Relaxed structures: Rh3Ga

Films of Rh3Ga with (100) faces were cut to different thicknesses. Each has the bulk's composition, and bare surfaces. The in-plane lattice was held at the bulk's, and all atoms relaxed.

Rh3Ga (I4/mmm), relaxed in r2SCAN (VASP):
{"group": "I4/mmm", "cell": {"a": 3.853, "c": 7.427}, "sites": [["Ga", "2b", 0, 0, 0.5], ["Rh", "2a", 0, 0, 0], ["Rh", "4d", 0, 0.5, 0.25]]}

The (100) surface of Rh3Ga (I4/mmm), 3.8 Å film, relaxed in r2SCAN (VASP):
8
Lattice="3.8531 0 0 0 7.4265 0 0 0 14.9136" pbc="T T F"
Ga 1.927 0 6.427
Rh 0 1.954 6.576
Rh 0 5.473 6.576
Rh 1.927 3.713 6.69
Rh 0 0 8.224
Rh 1.927 1.759 8.338
Rh 1.927 5.667 8.338
Ga 0 3.713 8.487

The (100) surface of Rh3Ga (I4/mmm), 3.8 Å film, relaxed in PBEsol (GPAW):
8
Lattice="3.8396 0 0 0 7.4189 0 0 0 14.9136" pbc="T T F"
Ga 1.92 0 6.404
Rh 0 1.964 6.578
Rh 0 5.455 6.578
Rh 1.92 3.709 6.704
Rh 0 0 8.209
Rh 1.92 1.745 8.335
Rh 1.92 5.674 8.335
Ga 0 3.709 8.51

The (100) surface of Rh3Ga (I4/mmm), 5.7 Å film, relaxed in r2SCAN (VASP):
12
Lattice="3.8531 0 0 0 7.4265 0 0 0 16.8273" pbc="T T F"
Ga 1.927 0 6.438
Rh 0 1.851 6.562
Rh 0 5.576 6.562
Rh 1.927 3.713 6.662
Rh 0 0 8.414
Rh 1.927 1.784 8.414
Ga 0 3.713 8.414
Rh 1.927 5.642 8.414
Rh 1.927 3.713 10.165
Rh 0 1.851 10.265
Rh 0 5.576 10.265
Ga 1.927 0 10.39

The (100) surface of Rh3Ga (I4/mmm), 5.7 Å film, relaxed in PBEsol (GPAW):
12
Lattice="3.8396 0 0 0 7.4189 0 0 0 16.8273" pbc="T T F"
Ga 1.92 0 6.429
Rh 0 1.852 6.566
Rh 0 5.567 6.566
Rh 1.92 3.709 6.666
Rh 0 0 8.414
Rh 1.92 1.781 8.414
Ga 0 3.709 8.414
Rh 1.92 5.638 8.414
Rh 1.92 3.709 10.161
Rh 0 1.852 10.261
Rh 0 5.567 10.261
Ga 1.92 0 10.398

The (100) surface of Rh3Ga (I4/mmm), 7.7 Å film, relaxed in r2SCAN (VASP):
16
Lattice="3.8531 0 0 0 7.4265 0 0 0 18.7409" pbc="T T F"
Ga 1.927 0 6.464
Rh 0 1.83 6.555
Rh 1.927 3.713 6.617
Rh 0 5.597 6.555
Rh 1.927 1.821 8.407
Ga 0 3.713 8.365
Rh 1.927 5.606 8.407
Rh 0 0 8.452
Rh 0 1.892 10.334
Rh 1.927 3.713 10.289
Rh 0 5.534 10.334
Ga 1.927 0 10.376
Rh 0 0 12.124
Rh 1.927 1.883 12.186
Rh 1.927 5.543 12.186
Ga 0 3.713 12.277

The (100) surface of Rh3Ga (I4/mmm), 7.7 Å film, relaxed in PBEsol (GPAW):
16
Lattice="3.8396 0 0 0 7.4189 0 0 0 18.7409" pbc="T T F"
Ga 1.92 0 6.456
Rh 0 1.838 6.565
Rh 1.92 3.709 6.62
Rh 0 5.58 6.565
Rh 0 0 8.447
Rh 1.92 1.822 8.408
Ga 0 3.709 8.384
Rh 1.92 5.597 8.408
Rh 0 1.888 10.333
Rh 1.92 3.709 10.294
Rh 0 5.531 10.333
Ga 1.92 0 10.357
Rh 0 0 12.121
Rh 1.92 1.871 12.176
Rh 1.92 5.548 12.176
Ga 0 3.709 12.285
